Relaxed structures: ZnIn2O4

In ZnIn2O4, every Zn atom was replaced by Mg, Cu or Cd. Each began in the structure of ZnIn2O4, and the atoms and the lattice relaxed within its symmetry.

MgIn2O4 (Fd-3m), relaxed in PBEsol:
{"group": "Fd-3m", "origin": 2, "cell": {"a": 8.951}, "sites": [["In", "16d", 0, 0, 0.5], ["Mg", "8a", 0.125, 0.125, 0.125], ["O", "32e", 0.0061, 0.0061, 0.7439]]}

CdIn2O4 (Fd-3m), held on the lattice of ZnIn2O4, relaxed in PBEsol:
{"group": "Fd-3m", "origin": 2, "cell": {"a": 8.922}, "sites": [["Cd", "8a", 0.125, 0.125, 0.125], ["In", "16d", 0, 0, 0.5], ["O", "32e", 0.0116, 0.0116, 0.7384]]}
